BaAg2AlS4 (I222)

The starting structure is a calculated one from the Alexandria database (agm004774457).

Our DFT code relaxed the cell in r2SCAN, with our DFT code's soft PAW datasets, plane waves to 500 eV, Gaussian smearing of 0.1 eV. A copy was also relaxed with the hybrid HSE06 (our DFT code), PBEsol (our DFT code) and the machine-learned potential PET-OMAD-S.

Computing times, on virtual CPUs of a shared AMD EPYC server
Method | k-points | One run
r2SCAN (our DFT code) | 7×7×7 | 2.3 min on 1 CPU
PBEsol (our DFT code) | 7×7×7 | 86 s on 1 CPU
r2SCAN+SOC (our DFT code) | 7×7×7 | 3.8 min on 2 CPUs
HSE06 (our DFT code) | 6×6×6 | 2.2 min on 4 CPUs
PET-OMAD-S | n/a | under 1 s on 1 CPU
One run is the wall time to compute the 8-atom cell from scratch, at fixed geometry with those k-points, plus any analysis of its bands, orbitals and charges, which differs between methods.

The formation energy's elemental references include the S8 molecule. HSE06 tends to make a metal's bands too wide and its moments too large, so a GGA is often nearer to measurement. The density of states is a broadened average over interpolated bands, and can be 20% or more from the value at the Fermi level itself.

data_BaAg2AlS4
_symmetry_space_group_name_H-M 'I222'
_symmetry_Int_Tables_number 23
_cell_length_a 6.718
_cell_length_b 6.913
_cell_length_c 7.9
_cell_angle_alpha 90
_cell_angle_beta 90
_cell_angle_gamma 90
loop_
_atom_site_label
_atom_site_fract_x
_atom_site_fract_y
_atom_site_fract_z
Al1 0 0.5 0
S1 0.1939 0.3074 0.1613
Ag1 0 0 0.2992
Ba1 0.5 0 0

Property | r2SCAN | HSE06 | PBEsol | PET-OMAD-S
Formation energy (eV/atom) | −1.133 | −1.036 | −0.971 | −0.949
Volume per atom (Å³) | 22.93 | 22.99 | 21.97 | 22.11
Bulk modulus (GPa) | n/a | n/a | 56 | 56
Density of states at E_F (states/eV per atom) | 0.36 | 0.31 | 0.35 | n/a
Shear modulus (GPa) | n/a | n/a | 22 | 24
Debye temperature from elasticity (K) | n/a | n/a | 257 | 269
Highest phonon at Γ (cm⁻¹) | n/a | n/a | 429 | 424

It has no band gap in r2SCAN, and the states at the Fermi level are mainly S p and Ag d. It has none in HSE06 either. VdW-DF2 in the program VASP disagrees on the volume per atom, giving 25.14 Å³.

At 0 K, r2SCAN finds no imaginary vibration in a supercell of 64 atoms.